Relaxed structures: Sb2Se3

In Sb2Se3, every Sb atom was replaced by Sc, Ga or As. Each began in the structure of Sb2Se3, and the atoms and the lattice relaxed within its symmetry.

Sb2Se3 (Pnma), relaxed in rev-vdW-DF2 (CP2K):
{"group": "Pnma", "cell": {"a": 12.153, "b": 4.072, "c": 11.516}, "sites": [["Sb", "4c", 0.0232, 0.25, 0.1683], ["Sb", "4c", 0.1458, 0.75, 0.4581], ["Se", "4c", 0.0555, 0.25, 0.6345], ["Se", "4c", 0.1288, 0.75, 0.0508], ["Se", "4c", 0.2134, 0.25, 0.3019]]}

Sc2Se3 (Pnma), relaxed in rVV10 (our DFT code):
{"group": "Pnma", "cell": {"a": 10.68, "b": 3.813, "c": 10.692}, "sites": [["Sc", "4c", 0.0177, 0.75, 0.8121], ["Sc", "4c", 0.194, 0.75, 0.5002], ["Se", "4c", 0.0441, 0.25, 0.6264], ["Se", "4c", 0.1168, 0.75, 0.0561], ["Se", "4c", 0.2231, 0.25, 0.3107]]}

Sc2Se3 (Pnma), relaxed in rev-vdW-DF2 (CP2K):
{"group": "Pnma", "cell": {"a": 10.6, "b": 3.781, "c": 10.562}, "sites": [["Sc", "4c", 0.0181, 0.75, 0.812], ["Sc", "4c", 0.1947, 0.75, 0.501], ["Se", "4c", 0.0433, 0.25, 0.6256], ["Se", "4c", 0.117, 0.75, 0.0557], ["Se", "4c", 0.223, 0.25, 0.3093]]}

Ga2Se3 (Pnma), relaxed in rVV10 (our DFT code):
{"group": "Pnma", "cell": {"a": 13.798, "b": 3.773, "c": 10.26}, "sites": [["Ga", "4c", 0.0768, 0.25, 0.0786], ["Ga", "4c", 0.0827, 0.75, 0.4279], ["Se", "4c", 0.0963, 0.25, 0.6068], ["Se", "4c", 0.1076, 0.75, 0.9268], ["Se", "4c", 0.1612, 0.25, 0.2814]]}

Ga2Se3 (Pnma), relaxed in rev-vdW-DF2 (CP2K):
{"group": "Pnma", "cell": {"a": 13.91, "b": 3.747, "c": 10.211}, "sites": [["Ga", "4c", 0.0753, 0.25, 0.0801], ["Ga", "4c", 0.0818, 0.75, 0.4303], ["Se", "4c", 0.0945, 0.25, 0.6083], ["Se", "4c", 0.1066, 0.75, 0.9278], ["Se", "4c", 0.1591, 0.25, 0.2834]]}

As2Se3 (Pnma), unstable to distortion according to a learned potential, relaxed in r2SCAN+rVV10 (our DFT code):
{"group": "Pnma", "cell": {"a": 11.761, "b": 3.715, "c": 11.373}, "sites": [["As", "4c", 0.0513, 0.25, 0.1737], ["As", "4c", 0.1303, 0.75, 0.4598], ["Se", "4c", 0.0556, 0.25, 0.6256], ["Se", "4c", 0.1321, 0.75, 0.0554], ["Se", "4c", 0.2082, 0.25, 0.3129]]}

As2Se3 (Pnma), unstable to distortion according to a learned potential, relaxed in rev-vdW-DF2 (CP2K) (doubtful: it relaxed to a cell whose proportions differ from the given one's by over 8%):
{"group": "Pnma", "cell": {"a": 12.268, "b": 3.792, "c": 10.782}, "sites": [["As", "4c", 0.0383, 0.25, 0.1627], ["As", "4c", 0.1282, 0.75, 0.4526], ["Se", "4c", 0.0531, 0.25, 0.6422], ["Se", "4c", 0.1294, 0.75, 0.0403], ["Se", "4c", 0.2056, 0.25, 0.3048]]}

Ga2Se3 (Pnma), held on the lattice of Sb2Se3, relaxed in r2SCAN+rVV10 (our DFT code):
{"group": "Pnma", "cell": {"a": 12.03, "b": 3.991, "c": 11.569}, "sites": [["Ga", "4c", 0.1069, 0.75, 0.4672], ["Ga", "4c", 0.1224, 0.25, 0.1872], ["Se", "4c", 0.0783, 0.25, 0.6169], ["Se", "4c", 0.0804, 0.75, 0.0856], ["Se", "4c", 0.2159, 0.25, 0.362]]}

Ga2Se3 (Pnma), held on the lattice of Sb2Se3, relaxed in rVV10 (our DFT code):
{"group": "Pnma", "cell": {"a": 12.121, "b": 4.085, "c": 11.653}, "sites": [["Ga", "4c", 0.1089, 0.75, 0.4679], ["Ga", "4c", 0.1242, 0.25, 0.1856], ["Se", "4c", 0.0783, 0.25, 0.62], ["Se", "4c", 0.0802, 0.75, 0.0817], ["Se", "4c", 0.222, 0.25, 0.3612]]}
